Tetragonal Al4As3Sb from first principles

Al4As3Sb was derived from In4As3Sb (P-4m2; itself made from InAs by substitution) by replacing In by Al.

How was it computed?
VASP relaxed the cell in r2SCAN, with PBE PAW potentials (Al, As, Sb), a 450 eV cutoff, Gaussian smearing of 0.02 eV. That geometry also served for the hybrid HSE06 (VASP). A copy was also relaxed with PBEsol (GPAW).

Computing times, on virtual CPUs of a shared Intel Xeon server
Method | k-points | One run
r2SCAN (VASP) | 7×7×2 | not given
r2SCAN (GPAW) | 7×7×2 | 75 s on 4 CPUs
PBEsol (GPAW) | 7×7×2 | 56 s on 2 CPUs
rSCAN (GPAW) | 7×7×2 | 75 s on 4 CPUs
MS1 (VASP) | 7×7×2 | not given
HSE06 (VASP) | 4×4×1 | not given
Hartree-Fock (VASP) | 4×4×1 | not given
One run is the wall time to compute the 8-atom cell from scratch, at fixed geometry with those k-points, plus any analysis of its bands, orbitals and charges, which differs between methods.

Spin-orbit coupling is left out of the properties listed below, though the crystal holds Sb.

Where are the atoms?
data_Al4As3Sb
_symmetry_space_group_name_H-M 'P-4m2'
_symmetry_Int_Tables_number 115
_cell_length_a 4.105
_cell_length_b 4.105
_cell_length_c 11.598
_cell_angle_alpha 90
_cell_angle_beta 90
_cell_angle_gamma 90
loop_
_atom_site_label
_atom_site_fract_x
_atom_site_fract_y
_atom_site_fract_z
As1 0 0 0.2394
As2 0.5 0.5 0
Al1 0 0.5 0.3596
Al2 0.5 0 0.1196
Sb1 0.5 0.5 0.5

What is known of its stability?
At 0 K, PBEsol finds no imaginary vibration at the zone centre.

What does the calculation predict?
Method | Band gap (eV) | Formation energy (eV/atom) | Volume per atom (Å³) | Bulk modulus (GPa)
r2SCAN | 1.37 | −0.511 | 24.43 | 70
HSE06 | 1.67 | n/a | n/a | n/a
PBEsol | 0.95 | −0.334 | 24.41 | 67

In r2SCAN the gap is direct; the valence edge is mainly Sb p and As p; the conduction edge is mainly As s and Al p. Hartree-Fock typically makes a semiconductor's gap 5.9 eV too wide. Hartree-Fock in the program VASP disagrees on the band gap, giving 6.81 eV. The tight-binding model GFN1-xTB disagrees on the volume per atom, giving 22.55 Å³.